Relaxed structures: HfZr

Hydrostatic pressure was applied to HfZr. The atoms and the lattice relaxed at each pressure.

HfZr (Cmmm), unstable to distortion according to a learned potential, relaxed in RPBE (VASP):
{"group": "Cmmm", "cell": {"a": 3.232, "b": 5.353, "c": 5.366}, "sites": [["Hf", "2c", 0, 0.5, 0.5], ["Zr", "2a", 0, 0, 0]]}

HfZr (Cmmm), unstable to distortion according to a learned potential, relaxed in r2SCAN+rVV10 (VASP):
{"group": "Cmmm", "cell": {"a": 3.203, "b": 5.274, "c": 5.285}, "sites": [["Hf", "2c", 0, 0.5, 0.5], ["Zr", "2a", 0, 0, 0]]}

HfZr (Cmmm), at 1.5 GPa, relaxed in PBE (GPAW):
{"group": "Cmmm", "cell": {"a": 3.189, "b": 5.279, "c": 5.293}, "sites": [["Hf", "2c", 0, 0.5, 0.5], ["Zr", "2a", 0, 0, 0]]}

HfZr (Cmmm), at 1.5 GPa, relaxed in RPBE (VASP):
{"group": "Cmmm", "cell": {"a": 3.217, "b": 5.319, "c": 5.337}, "sites": [["Hf", "2c", 0, 0.5, 0.5], ["Zr", "2a", 0, 0, 0]]}

HfZr (Cmmm), at 3 GPa, relaxed in PBE (GPAW):
{"group": "Cmmm", "cell": {"a": 3.174, "b": 5.253, "c": 5.267}, "sites": [["Hf", "2c", 0, 0.5, 0.5], ["Zr", "2a", 0, 0, 0]]}

HfZr (Cmmm), at 3 GPa, relaxed in RPBE (VASP):
{"group": "Cmmm", "cell": {"a": 3.203, "b": 5.29, "c": 5.309}, "sites": [["Hf", "2c", 0, 0.5, 0.5], ["Zr", "2a", 0, 0, 0]]}

HfZr (Cmmm), at 4.5 GPa, relaxed in PBE (GPAW):
{"group": "Cmmm", "cell": {"a": 3.159, "b": 5.229, "c": 5.243}, "sites": [["Hf", "2c", 0, 0.5, 0.5], ["Zr", "2a", 0, 0, 0]]}

HfZr (Cmmm), at 4.5 GPa, relaxed in RPBE (VASP):
{"group": "Cmmm", "cell": {"a": 3.188, "b": 5.264, "c": 5.282}, "sites": [["Hf", "2c", 0, 0.5, 0.5], ["Zr", "2a", 0, 0, 0]]}

HfZr (Cmmm), at 4.5 GPa, relaxed in r2SCAN+rVV10 (VASP):
{"group": "Cmmm", "cell": {"a": 3.159, "b": 5.196, "c": 5.213}, "sites": [["Hf", "2c", 0, 0.5, 0.5], ["Zr", "2a", 0, 0, 0]]}
